Relaxed structures: Nb3AsP2

The P and As atoms of Nb3AsP2 were arranged in different patterns on the sites that they share. All patterns used one cell of 12 atoms with 6 of these sites, and the atoms and the lattice relaxed.

Nb3AsP2 (Cm), Cm order with 25% unlike pairs, relaxed in PBE (VASP):
{"group": "Cm", "cell": {"a": 12.005, "b": 3.383, "c": 10.179, "beta": 106.32}, "sites": [["As", "2a", 0.0828, 0, 0.0266], ["As", "2a", 0.3313, 0.5, 0.1108], ["Nb", "2a", 0.0034, 0.5, 0.1754], ["Nb", "2a", 0.2498, 0, 0.2597], ["Nb", "2a", 0.25, 0, 0.5831], ["Nb", "2a", 0.2503, 0, 0.9067], ["Nb", "2a", 0.4983, 0, 0.8253], ["Nb", "2a", 0.4995, 0, 0.5007], ["P", "2a", 0.0821, 0, 0.6912], ["P", "2a", 0.0825, 0, 0.3649], ["P", "2a", 0.3328, 0.5, 0.7733], ["P", "2a", 0.3329, 0.5, 0.4475]]}

Nb3AsP2 (Cm), Cm order with 50% unlike pairs, relaxed in PBE (VASP):
{"group": "Cm", "cell": {"a": 12.026, "b": 3.383, "c": 10.164, "beta": 106.34}, "sites": [["As", "2a", 0.0785, 0, 0.6958], ["As", "2a", 0.3348, 0.5, 0.1163], ["Nb", "2a", 0.0073, 0.5, 0.1734], ["Nb", "2a", 0.2485, 0, 0.2584], ["Nb", "2a", 0.2497, 0, 0.9177], ["Nb", "2a", 0.2523, 0, 0.5861], ["Nb", "2a", 0.4967, 0, 0.496], ["Nb", "2a", 0.4972, 0, 0.8435], ["P", "2a", 0.0837, 0, 0.3662], ["P", "2a", 0.0856, 0, 0.0329], ["P", "2a", 0.3315, 0.5, 0.7809], ["P", "2a", 0.3316, 0.5, 0.4477]]}

Nb3AsP2 (Cm), Cm order with 42% unlike pairs, relaxed in PBE (VASP):
{"group": "Cm", "cell": {"a": 12.022, "b": 3.4, "c": 10.117, "beta": 106.28}, "sites": [["As", "2a", 0.3327, 0.5, 0.1165], ["As", "2a", 0.3338, 0.5, 0.7799], ["Nb", "2a", 0.005, 0.5, 0.1725], ["Nb", "2a", 0.0064, 0.5, 0.8393], ["Nb", "2a", 0.2461, 0, 0.9186], ["Nb", "2a", 0.2475, 0, 0.5811], ["Nb", "2a", 0.2479, 0, 0.2596], ["Nb", "2a", 0.4987, 0, 0.5038], ["P", "2a", 0.0803, 0, 0.3653], ["P", "2a", 0.0829, 0, 0.6961], ["P", "2a", 0.0845, 0, 0.0334], ["P", "2a", 0.3318, 0.5, 0.4486]]}
